Relaxed structures from a DFT study of interstitial Na in GeAsSe (Pnna)

They can include metastable forms and reference structures, such as a clean host or a free molecule. Learned potentials proposed many of the starting structures, and made any amorphous part.

A periodic cell (As32Ge32NaSe32, charge -1), relaxed in r2SCAN+rVV10:
97
Lattice="10.1717 10.1885 0 10.1717 -10.1885 0 10.1717 0 -11.9088" pbc="T T T"
Na 14.015 0.006 -11.277
Se 25.809 -1.514 -10.69
Se 10.568 -1.557 -10.55
Se 20.634 -1.501 -10.59
Se 22.558 1.612 -10.616
Se 27.668 1.605 -10.579
As 14.733 4.368 -10.65
As 23.188 -4.086 -10.472
Se 17.3 1.422 -10.468
As 18.241 5.98 -10.462
Se 12.119 1.756 -10.4
As 19.909 4.16 -10.406
As 14.907 -5.951 -10.327
As 19.979 -5.96 -10.276
As 13.137 -4.23 -10.308
As 18.233 -4.212 -10.26
Se 15.796 -1.782 -10.233
Ge 24.35 -2.464 -9.065
Ge 26.717 0.006 -9.13
Ge 21.595 0.069 -9.112
Ge 11.422 0.005 -8.981
Ge 16.426 5.132 -9.014
Ge 19.291 7.615 -8.953
Ge 18.883 -7.65 -8.88
Ge 19.324 -2.503 -8.864
Ge 13.969 2.587 -8.876
Ge 18.744 2.552 -8.948
Ge 23.964 2.554 -8.941
Ge 21.575 5.032 -8.788
Ge 16.553 -5.102 -8.671
Ge 21.703 -5.042 -8.74
Ge 14.169 -2.68 -8.7
Ge 16.505 -0.035 -8.732
As 23.287 -0.847 -7.551
As 8.002 -0.919 -7.507
As 25.049 0.882 -7.522
As 19.962 0.987 -7.486
As 13.028 -0.973 -7.361
As 9.729 0.846 -7.416
Se 17.298 3.601 -7.391
Se 15.603 6.718 -7.448
Se 10.484 -3.583 -7.279
Se 20.792 -3.436 -7.255
As 18.332 -0.855 -7.322
Se 22.536 3.491 -7.282
Se 17.442 -6.73 -7.222
Se 12.48 3.64 -7.227
Se 15.587 -3.652 -7.066
As 14.774 0.716 -7.129
Se 7.958 -3.489 -4.66
As 15.727 -0.782 -4.662
Se 14.892 3.541 -4.699
Se 19.975 3.573 -4.694
Se 13.03 6.636 -4.694
Se 14.959 -6.604 -4.584
Se 13.157 -3.546 -4.559
Se 18.166 -3.531 -4.565
Se 9.771 3.485 -4.572
As 5.514 -0.865 -4.485
As 20.669 -0.896 -4.452
As 22.397 0.871 -4.523
As 17.453 0.96 -4.498
As 10.571 -0.927 -4.395
As 7.268 0.871 -4.419
As 12.258 0.876 -4.443
Ge 8.904 -5.054 -3.165
Ge 13.962 5.084 -3.176
Ge 16.335 2.595 -3.057
Ge 8.85 5.077 -3.072
Ge 11.588 7.593 -3.067
Ge 11.203 -7.618 -3.043
Ge 14.064 -5.085 -2.981
Ge 6.542 -2.535 -3.005
Ge 3.773 0.015 -2.985
Ge 14.059 0.005 -2.988
Ge 6.201 2.555 -2.985
Ge 11.725 -2.545 -2.947
Ge 16.605 -2.532 -2.937
Ge 11.21 2.522 -2.946
Ge 8.913 -0.032 -2.791
Ge 19.016 0.009 -2.834
As 17.397 4.247 -1.575
As 15.636 5.976 -1.583
As 12.271 -5.989 -1.532
As 10.571 -4.198 -1.544
Se 2.964 -1.643 -1.493
Se 4.572 1.662 -1.466
As 12.315 4.218 -1.545
As 10.571 5.978 -1.528
Se 9.806 -8.576 -1.378
Se 13.176 -1.52 -1.373
Se 14.929 1.581 -1.434
As 7.265 4.119 -1.431
As 15.718 -4.317 -1.295
Se 7.91 -1.577 -1.313
Se 18.198 -1.57 -1.321
Se 9.825 1.527 -1.273

A periodic cell (As16Ge16NaSe16, charge -1), relaxed in r2SCAN+rVV10:
49
Lattice="10.1717 0 0 0 10.1885 0 0 0 11.9088" pbc="T T T"
Se 2.074 1.601 1.227
As 4.662 4.261 1.35
Se 0.328 8.621 1.25
As 2.932 5.992 1.371
Se 5.518 8.642 1.435
As 9.775 4.133 1.488
As 8.072 5.916 1.45
Se 7.024 1.696 1.628
Ge 1.267 0.012 2.748
Ge 3.749 2.429 2.86
Ge 3.961 7.592 2.917
Ge 9.133 7.596 2.904
Ge 1.334 5.046 3.01
Ge 6.32 5.074 2.993
Ge 8.705 2.589 3.072
Ge 6.275 10.161 3.129
As 9.805 0.865 4.414
As 2.823 9.184 4.388
Se 2.259 3.501 4.5
Se 0.378 6.592 4.528
Se 5.403 6.622 4.537
As 8.114 9.224 4.453
As 4.554 0.703 4.743
Se 7.302 3.662 4.652
Se 4.784 3.583 7.14
As 5.503 9.377 7.066
Se 9.783 3.527 7.192
Se 2.976 6.588 7.228
As 2.046 0.854 7.289
Se 7.83 6.604 7.265
As 0.415 9.165 7.318
As 7.282 0.848 7.377
Ge 6.174 2.547 8.748
Ge 8.849 5.08 8.718
Ge 3.813 10.138 8.724
Ge 1.015 2.503 8.805
Ge 3.887 5.035 8.791
Ge 1.537 7.579 8.829
Ge 8.962 10.036 8.932
Ge 6.386 7.653 8.955
Se 4.547 1.635 10.278
As 2.106 4.146 10.278
As 7.272 4.058 10.335
As 0.423 5.925 10.265
Se 2.988 8.636 10.391
Se 9.855 1.427 10.47
As 5.541 5.777 10.472
Se 8.317 8.332 10.454
Na 6.67 0.166 11.289

A periodic cell (As32Ge32NaSe32, charge -1), relaxed in r2SCAN+rVV10:
97
Lattice="10.1717 10.1885 0 10.1717 -10.1885 0 10.1717 0 -11.9088" pbc="T T T"
Se 12.415 1.593 -10.586
Se 22.472 1.589 -10.576
As 24.956 4.321 -10.614
Se 20.666 8.677 -10.623
As 13.073 -4.108 -10.473
Se 15.733 -1.571 -10.48
Se 20.679 -1.588 -10.53
Se 25.744 -1.569 -10.46
Se 27.489 1.528 -10.517
As 19.931 -5.985 -10.356
As 18.23 -4.195 -10.378
As 23.287 -4.239 -10.307
Se 17.344 1.729 -10.333
As 14.876 4.223 -10.288
As 19.935 4.223 -10.346
As 18.187 5.979 -10.339
Ge 11.417 0.046 -9.107
Ge 21.651 0.007 -9.071
Ge 24.075 2.538 -8.96
Ge 18.77 -7.634 -8.947
Ge 16.436 -5.093 -8.933
Ge 19.286 -2.557 -8.87
Ge 14.147 -2.524 -8.946
Ge 16.542 0.013 -8.903
Ge 26.612 0.002 -8.902
Ge 13.775 2.546 -8.874
Ge 19.292 7.676 -8.944
Ge 24.344 -2.583 -8.832
Ge 18.934 2.628 -8.775
Ge 21.666 5.13 -8.819
Ge 21.592 -5.122 -8.732
Ge 16.55 5.118 -8.688
As 8.067 -0.869 -7.451
As 13.065 -0.869 -7.489
As 9.754 0.932 -7.504
As 18.262 -0.869 -7.379
As 23.211 -0.949 -7.408
As 14.805 0.876 -7.393
As 20.004 0.885 -7.432
Se 17.333 -6.628 -7.346
Se 10.567 -3.473 -7.322
Se 15.566 -3.545 -7.345
Se 22.519 3.543 -7.332
Se 20.686 -3.554 -7.215
As 24.943 0.78 -7.235
Se 12.345 3.498 -7.23
Se 15.611 6.668 -7.181
Se 17.495 3.591 -7.149
Se 14.908 -6.574 -4.819
As 5.553 -0.736 -4.776
Se 7.867 -3.65 -4.685
Se 13.073 -3.476 -4.681
Se 18.137 -3.5 -4.622
Se 19.919 3.428 -4.637
Se 9.835 3.562 -4.612
As 10.624 -0.859 -4.504
As 22.366 0.846 -4.547
As 7.3 0.955 -4.537
Se 14.895 3.476 -4.453
Se 13.191 6.579 -4.505
As 20.723 -0.982 -4.403
As 15.624 -0.882 -4.375
As 12.341 0.915 -4.389
As 17.388 0.843 -4.347
Ge 8.81 -5.156 -3.168
Ge 13.956 -5.101 -3.227
Ge 6.166 2.66 -3.186
Ge 3.849 0.007 -3.142
Ge 8.923 5.147 -3.114
Ge 11.2 -7.694 -3.012
Ge 6.364 -2.606 -3.039
Ge 11.628 -2.554 -3.031
Ge 16.713 -2.558 -2.961
Ge 8.926 -0.037 -2.942
Ge 11.212 2.562 -2.941
Ge 14.066 5.051 -2.88
Ge 11.752 7.63 -2.942
Ge 19.083 -0.068 -2.787
Ge 13.959 -0.014 -2.766
Ge 16.321 2.465 -2.841
As 12.289 -5.982 -1.621
As 10.533 -4.242 -1.627
As 15.6 -4.245 -1.576
Se 4.575 1.734 -1.634
As 7.199 4.222 -1.589
Se 8.228 -1.798 -1.528
As 10.583 6.017 -1.492
Se 3.043 -1.457 -1.421
As 17.489 4.082 -1.434
As 12.252 4.199 -1.425
Se 9.872 -8.696 -1.297
As 5.596 -4.372 -1.25
Se 12.996 -1.608 -1.325
Se 18.121 -1.619 -1.286
Se 9.779 1.508 -1.349
Se 14.867 1.51 -1.21
Na 6.564 0.136 -0.608

A periodic cell (As16Ge16NaSe16, charge -1), relaxed in r2SCAN+rVV10:
49
Lattice="10.1717 0 0 0 10.1885 0 0 0 11.9088" pbc="T T T"
Na 4.027 0.242 0.564
Se 7.193 1.443 1.437
Se 1.869 1.762 1.392
As 4.626 4.356 1.369
Se 0.322 8.667 1.363
As 2.881 6.057 1.499
As 9.758 4.175 1.573
As 8.079 5.958 1.553
Se 5.639 8.451 1.562
Ge 1.223 0.05 2.893
Ge 3.76 2.5 2.915
Ge 8.626 2.529 3.005
Ge 6.288 5.097 3.04
Ge 9.15 7.61 3.023
Ge 1.311 5.047 3.132
Ge 3.98 7.575 3.07
Ge 6.358 10.141 3.124
As 9.751 0.93 4.5
As 2.875 9.253 4.467
Se 2.331 3.542 4.609
Se 7.197 3.542 4.601
As 8.121 9.246 4.554
Se 0.366 6.593 4.657
Se 5.397 6.569 4.678
As 4.645 0.737 4.757
As 5.595 9.508 7.132
Se 4.859 3.718 7.225
Se 9.783 3.679 7.278
Se 2.949 6.692 7.27
As 2.033 0.984 7.361
As 7.354 1.009 7.437
Se 7.908 6.782 7.38
As 0.36 9.33 7.47
Ge 3.865 0.097 8.718
Ge 6.272 2.693 8.829
Ge 3.903 5.169 8.839
Ge 8.87 5.225 8.83
Ge 1.027 2.648 8.878
Ge 1.515 7.691 8.872
Ge 6.402 7.814 9.047
Ge 8.898 0.033 9.118
Se 4.614 1.751 10.273
As 2.136 4.283 10.343
As 7.281 4.227 10.447
As 0.442 6.071 10.37
Se 3.086 8.706 10.37
As 5.53 5.934 10.535
Se 9.856 1.641 10.566
Se 8.056 8.689 10.675

A periodic cell (As32Ge32NaSe32, charge -1), relaxed in r2SCAN+rVV10:
97
Lattice="10.1717 10.1885 0 10.1717 -10.1885 0 10.1717 0 -11.9088" pbc="T T T"
Na 14.235 0.147 -11.263
Se 25.818 -1.523 -10.709
As 14.73 4.365 -10.673
Se 20.642 -1.519 -10.591
Se 22.557 1.599 -10.626
Se 27.681 1.596 -10.607
Se 20.75 8.593 -10.582
As 23.189 -4.091 -10.487
Se 17.31 1.377 -10.471
As 18.241 5.958 -10.479
Se 12.14 1.718 -10.445
As 19.907 4.136 -10.424
As 14.913 -5.976 -10.337
As 19.992 -5.972 -10.296
As 13.137 -4.257 -10.325
As 18.242 -4.231 -10.267
Se 15.81 -1.821 -10.231
Ge 26.731 0.001 -9.155
Ge 24.36 -2.472 -9.08
Ge 21.601 0.055 -9.115
Ge 11.444 -0.029 -9.025
Ge 18.741 2.535 -8.956
Ge 23.963 2.541 -8.952
Ge 16.42 5.118 -9.032
Ge 19.294 7.599 -8.979
Ge 18.903 -7.669 -8.907
Ge 19.338 -2.529 -8.864
Ge 13.981 2.561 -8.906
Ge 21.715 -5.063 -8.756
Ge 21.571 5.013 -8.804
Ge 16.561 -5.129 -8.679
Ge 14.169 -2.712 -8.714
Ge 16.516 -0.076 -8.723
As 23.3 -0.857 -7.56
As 8.014 -0.93 -7.534
As 9.754 0.822 -7.456
As 25.061 0.875 -7.545
As 19.967 0.974 -7.493
Se 15.603 6.702 -7.461
As 13.031 -1 -7.387
Se 17.281 3.578 -7.41
Se 10.476 -3.603 -7.299
Se 20.81 -3.463 -7.26
As 18.352 -0.88 -7.319
Se 22.534 3.476 -7.294
Se 12.487 3.605 -7.255
Se 17.468 -6.754 -7.24
Se 15.592 -3.677 -7.078
As 14.776 0.688 -7.138
Se 7.962 -3.482 -4.671
As 15.729 -0.793 -4.679
Se 14.891 3.546 -4.709
Se 19.967 3.574 -4.708
Se 13.046 6.664 -4.665
Se 14.977 -6.578 -4.639
Se 13.159 -3.535 -4.581
Se 18.188 -3.515 -4.577
Se 9.796 3.49 -4.59
As 5.505 -0.874 -4.488
As 12.266 0.875 -4.458
As 22.394 0.863 -4.533
As 17.451 0.955 -4.512
As 10.571 -0.92 -4.408
As 20.673 -0.909 -4.447
As 7.268 0.855 -4.445
Ge 8.904 -5.052 -3.177
Ge 13.972 5.085 -3.176
Ge 11.199 -7.62 -3.063
Ge 16.337 2.595 -3.071
Ge 8.875 5.087 -3.097
Ge 14.072 -5.084 -3.017
Ge 6.541 -2.544 -3.013
Ge 11.726 -2.541 -2.969
Ge 3.771 0.027 -2.991
Ge 14.066 -0.002 -3.006
Ge 11.22 2.519 -2.958
Ge 6.216 2.574 -3.044
Ge 11.608 7.616 -3.028
Ge 16.62 -2.53 -2.95
Ge 8.911 -0.029 -2.807
Ge 19.016 0.01 -2.847
As 12.276 -5.988 -1.565
As 10.577 -4.197 -1.566
As 12.325 4.212 -1.551
As 17.404 4.242 -1.584
As 15.644 5.972 -1.583
Se 14.929 1.576 -1.45
Se 4.565 1.723 -1.527
As 7.279 4.119 -1.469
As 10.58 5.972 -1.526
Se 9.803 -8.571 -1.394
Se 2.955 -1.577 -1.447
Se 13.181 -1.525 -1.392
As 15.728 -4.324 -1.325
Se 7.907 -1.573 -1.327
Se 18.209 -1.57 -1.328
Se 9.824 1.531 -1.289

A periodic cell (As16Ge16NaSe16, charge +1), relaxed in HSE06:
49
Lattice="10.1717 0 0 0 10.1885 0 0 0 11.9088" pbc="T T T"
Na 3.824 10.154 0.58
Se 7.294 1.491 1.385
Se 0.359 8.642 1.361
Se 1.988 1.76 1.54
Se 5.678 8.367 1.518
As 2.983 5.898 1.625
As 8.068 5.91 1.639
As 4.713 4.173 1.655
As 9.792 4.183 1.658
Ge 6.429 10.134 2.931
Ge 1.213 10.18 2.926
Ge 8.667 2.505 3.045
Ge 9.156 7.626 3.019
Ge 3.582 2.587 3.136
Ge 4.068 7.53 3.096
Ge 1.289 5.076 3.236
Ge 6.377 5.069 3.24
As 4.677 0.824 4.447
As 2.943 9.264 4.428
As 9.74 0.86 4.52
As 8.061 9.248 4.518
Se 7.248 3.441 4.689
Se 0.411 6.716 4.674
Se 2.201 3.557 4.784
Se 5.444 6.598 4.771
Se 4.754 3.552 7.226
Se 2.837 6.649 7.193
Se 9.739 3.499 7.321
Se 8.022 6.713 7.298
As 2.068 0.913 7.443
As 5.563 9.378 7.435
As 7.285 0.95 7.528
As 0.347 9.334 7.503
Ge 3.79 5.115 8.699
Ge 8.872 5.115 8.797
Ge 1.444 7.612 8.84
Ge 3.806 0.036 8.922
Ge 1.022 2.564 8.945
Ge 6.152 2.634 8.898
Ge 6.582 7.691 8.906
Ge 8.897 0.029 9.149
As 2.128 4.267 10.325
As 0.395 5.997 10.344
As 5.43 6.029 10.293
Se 4.549 1.726 10.417
As 7.159 4.303 10.382
Se 3.044 8.511 10.368
Se 9.831 1.597 10.631
Se 7.95 8.635 10.6

A periodic cell (As16Ge16NaSe16, charge -1), relaxed in HSE06:
49
Lattice="10.1717 0 0 0 10.1885 0 0 0 11.9088" pbc="T T T"
Na 4.107 0.268 0.576
Se 7.02 1.502 1.306
As 9.723 4.282 1.352
Se 0.346 8.698 1.443
As 7.989 5.98 1.509
Se 5.618 8.386 1.547
Se 1.932 1.653 1.625
As 4.688 4.098 1.638
As 3.015 5.88 1.582
Ge 8.846 2.347 2.811
Ge 1.189 5.041 3.029
Ge 9.081 7.611 2.981
Ge 6.402 10.155 2.952
Ge 4.056 7.484 3.114
Ge 1.168 10.137 3.128
Ge 3.535 2.554 3.156
Ge 6.425 4.991 3.155
As 4.652 0.809 4.491
Se 7.423 3.387 4.519
As 2.97 9.191 4.509
As 7.983 9.163 4.536
Se 0.345 6.614 4.577
Se 2.071 3.582 4.691
Se 5.45 6.48 4.722
As 9.688 0.715 4.804
Se 4.779 3.763 7.181
As 0.442 9.474 7.18
As 2.17 1.014 7.379
As 7.269 1.021 7.401
Se 9.827 3.639 7.377
Se 8.168 6.73 7.358
Se 2.722 6.786 7.378
As 5.59 9.395 7.378
Ge 6.191 2.744 8.77
Ge 3.772 5.222 8.752
Ge 3.838 0.038 8.889
Ge 8.981 0.078 8.892
Ge 1.114 2.603 8.932
Ge 6.65 7.741 8.87
Ge 9.002 5.189 8.963
Ge 1.299 7.821 9.087
Se 4.602 1.81 10.272
As 5.484 6.116 10.294
As 2.234 4.21 10.407
As 7.159 4.331 10.372
Se 9.86 1.561 10.505
Se 3.211 8.625 10.487
Se 8.082 8.736 10.466
As 0.506 5.92 10.615

A periodic cell (As16Ge16NaSe16, charge +1), relaxed in DD-RSH-CAM:
49
Lattice="10.1717 0 0 0 10.1885 0 0 0 11.9088" pbc="T T T"
Na 3.824 10.154 0.577
Se 7.292 1.491 1.384
Se 0.361 8.642 1.359
Se 1.989 1.757 1.537
Se 5.676 8.37 1.514
As 4.714 4.171 1.649
As 2.983 5.899 1.617
As 8.067 5.91 1.63
As 9.793 4.181 1.652
Ge 6.428 10.134 2.932
Ge 1.213 10.18 2.926
Ge 8.665 2.505 3.045
Ge 9.157 7.625 3.018
Ge 3.581 2.587 3.136
Ge 4.069 7.529 3.096
Ge 1.289 5.076 3.235
Ge 6.378 5.069 3.239
As 2.942 9.262 4.434
As 4.677 0.825 4.454
As 9.74 0.861 4.527
As 8.061 9.246 4.524
Se 7.248 3.443 4.691
Se 0.411 6.715 4.675
Se 2.201 3.558 4.786
Se 5.446 6.598 4.772
Se 4.753 3.552 7.225
Se 2.837 6.647 7.192
Se 9.739 3.5 7.319
Se 8.022 6.712 7.296
As 2.068 0.914 7.436
As 5.564 9.377 7.428
As 7.286 0.952 7.523
As 0.346 9.333 7.497
Ge 3.789 5.115 8.7
Ge 8.871 5.115 8.798
Ge 1.446 7.612 8.84
Ge 3.807 0.037 8.921
Ge 1.021 2.565 8.946
Ge 6.15 2.635 8.899
Ge 6.583 7.691 8.907
Ge 8.898 0.029 9.149
As 2.128 4.267 10.333
As 5.428 6.031 10.299
Se 4.548 1.725 10.419
As 7.159 4.302 10.391
As 0.394 5.999 10.351
Se 3.046 8.512 10.369
Se 9.83 1.597 10.633
Se 7.952 8.635 10.602

A periodic cell (As16Ge16NaSe16, charge -1), relaxed in DD-RSH-CAM:
49
Lattice="10.1717 0 0 0 10.1885 0 0 0 11.9088" pbc="T T T"
Na 4.104 0.267 0.573
Se 7.013 1.505 1.304
As 9.721 4.276 1.351
Se 0.348 8.698 1.44
As 7.99 5.979 1.503
Se 5.617 8.391 1.544
Se 1.934 1.654 1.619
As 4.689 4.095 1.629
As 3.015 5.88 1.575
Ge 8.841 2.343 2.808
Ge 1.19 5.04 3.029
Ge 9.084 7.611 2.979
Ge 6.4 10.157 2.953
Ge 4.059 7.484 3.113
Ge 1.169 10.14 3.124
Ge 3.534 2.554 3.155
Ge 6.426 4.989 3.153
As 4.651 0.81 4.499
Se 7.424 3.386 4.519
As 2.969 9.188 4.514
As 7.983 9.165 4.538
Se 0.344 6.612 4.579
Se 2.073 3.583 4.694
Se 5.453 6.478 4.723
As 9.688 0.72 4.803
Se 4.777 3.765 7.18
As 0.441 9.47 7.179
As 2.169 1.013 7.377
As 7.27 1.023 7.399
Se 9.827 3.641 7.375
Se 8.166 6.729 7.354
Se 2.722 6.788 7.377
As 5.591 9.393 7.37
Ge 6.187 2.745 8.771
Ge 3.772 5.223 8.754
Ge 3.841 0.037 8.888
Ge 8.981 0.076 8.896
Ge 1.111 2.603 8.934
Ge 6.652 7.741 8.872
Ge 9 5.191 8.963
Ge 1.304 7.825 9.088
Se 4.598 1.809 10.275
As 5.483 6.117 10.302
As 2.233 4.211 10.414
As 7.159 4.33 10.381
Se 9.859 1.56 10.509
Se 3.217 8.623 10.489
Se 8.086 8.731 10.47
As 0.507 5.927 10.617
